Computed properties of Hg3ZnSe2TeS (Pm)

Hg3ZnSe2TeS was built from Hg3ZnSe2Te2 (Pm; itself made from HgTe by substitution) by replacing 50% of the Te by S in an ordered pattern.

Method
VASP relaxed the cell in PBEsol, with PBE PAW potentials (S, Zn, Se, Te, Hg), a 450 eV cutoff, Gaussian smearing of 0.02 eV. A copy was also relaxed with the machine-learned potential PET-MAD-S 1.6.

Computing times, on virtual CPUs of a shared server
Method | k-points | One run
PBEsol (VASP) | 4×6×4 | 3.4 min on 1 CPU
r2SCAN (VASP) | 4×6×4 | 10 min on 2 CPUs
HSE03 (VASP) | 2×4×2 | 7.2 min on 2 CPUs
PET-MAD-S 1.6 | n/a | under 1 s on 1 CPU
One run is the wall time to compute the 8-atom cell from scratch, at fixed geometry with those k-points, plus any analysis of its bands, orbitals and charges, which differs between methods.

The formation energy's elemental references include the S8 molecule.

Properties
Formation energy (eV/atom): PBEsol gives −0.244, PET-MAD-S 1.6 gives −0.338
Volume per atom (Å³): PBEsol gives 27.72, PET-MAD-S 1.6 gives 28.32
Bulk modulus (GPa): PET-MAD-S 1.6 gives 48

It has no band gap in PBEsol.

Stability
At 0 K, PBEsol finds a vibration that is very soft or unstable. Its PBEsol energy of mixing from Hg3ZnSe2Te2 and Hg3ZnSe2S2 in the Pm structure is +18 meV/atom.

Structure
data_Hg3ZnSe2TeS
_symmetry_space_group_name_H-M 'Pm'
_symmetry_Int_Tables_number 6
_cell_length_a 7.4
_cell_length_b 4.275
_cell_length_c 7.445
_cell_angle_alpha 90
_cell_angle_beta 109.67
_cell_angle_gamma 90
loop_
_atom_site_label
_atom_site_fract_x
_atom_site_fract_y
_atom_site_fract_z
Zn1 0.9893 0.5 0.4905
Se1 0.1129 0 0.387
Se2 0.1161 0.5 0.8495
S1 0.6462 0.5 0.3842
Te1 0.6242 0 0.8739
Hg1 0.0184 0 0.0088
Hg2 0.4924 0.5 0.0241
Hg3 0.5005 0 0.482

Zn has 1 S at 2.39 and 3 Se at 2.52 to 2.54 Å.